Trigonal Bi3AlSe6 from first principles

Bi3AlSe6 was built from Bi3InSe6 (R3m) by replacing In by Al.

r2SCAN+D3(BJ): meta-GGA DFT, gave the structure
HSE06+D3(BJ): hybrid DFT, relaxed for itself
rVV10: plane-wave DFT, relaxed for itself
r2SCAN+D3(BJ)+SOC: meta-GGA DFT, relaxed for itself

Computing times, on virtual CPUs of a shared AMD EPYC server
Method | k-points | One run
r2SCAN+D3(BJ) | 6×6×6 | 2 min on 1 CPU
rVV10 | 6×6×6 | 75 s on 1 CPU
r2SCAN+D3(BJ)+SOC | 6×6×6 | 3.8 min on 2 CPUs
DD-r2SCANH+SOC | 4×4×4 | 4.2 min on 16 CPUs
HSE06+D3(BJ) | 4×4×4 | 96 s on 4 CPUs
One run is the wall time to compute the 10-atom cell from scratch, at fixed geometry with those k-points, plus any analysis of its bands, orbitals and charges, which differs between methods. One run of DD-r2SCANH+SOC leaves out the run for its permittivity. Semilocal runs correct the energies, forces and stresses of HSE06+D3(BJ) for a coarse k-mesh, and a single run's time leaves them out.

HSE06+D3(BJ): In tests on layered crystals, this functional made a layer's own lattice about 1% too small, and put the layers about 3% too close. The HSE06+D3(BJ) k-mesh is coarse, which can put its gap about 0.05 eV off. A review of the runs doubts the band gap from DD-r2SCANH+SOC, as the k-points may have missed a band edge, or a crossing of bands.

The crystal is trigonal (R3m). Its primitive cell in extended XYZ format, in Å:
10
Lattice="-2.0009 3.4657 0 2.0009 3.4657 0 -2.0009 -1.1552 -19.4481" pbc="T T T"
Se -2.001 3.466 -11.558
Se -2.001 3.466 -17.25
Se 0 4.621 -4.341
Se 0 2.31 -1.46
Se 0 2.31 -7.938
Se 0 2.31 -14.551
Al -2.001 1.155 -15.663
Bi 0 2.31 -19.304
Bi -2.001 3.466 -5.97
Bi -2.001 1.155 -9.945

Al has 6 Se at 2.56 to 2.80 Å; Bi has 6 Se at 2.81 to 3.09 Å.

Property | r2SCAN+D3(BJ) | HSE06+D3(BJ) | rVV10 | r2SCAN+D3(BJ)+SOC
Band gap (eV) | 0.84 | 0.67 | 0.43 | 0.17
Formation energy (eV/atom) | −0.514 | −0.505 | −0.433 | −0.437
Volume per atom (Å³) | 26.97 | 25.39 | 27.94 | 26.86
Harmonic-mean electron mass (m_e) | 0.260 | 0.214 | n/a | n/a
Harmonic-mean hole mass (m_e) | 0.43 | 0.22 | n/a | n/a
Highest TO phonon at Γ (cm⁻¹) | 304 | 316 | 278 | n/a

In r2SCAN+D3(BJ) the valence edge is mainly Se p; the conduction edge is mainly Bi p and Se p.

At 0 K, r2SCAN+D3(BJ) finds no imaginary vibration at the zone centre.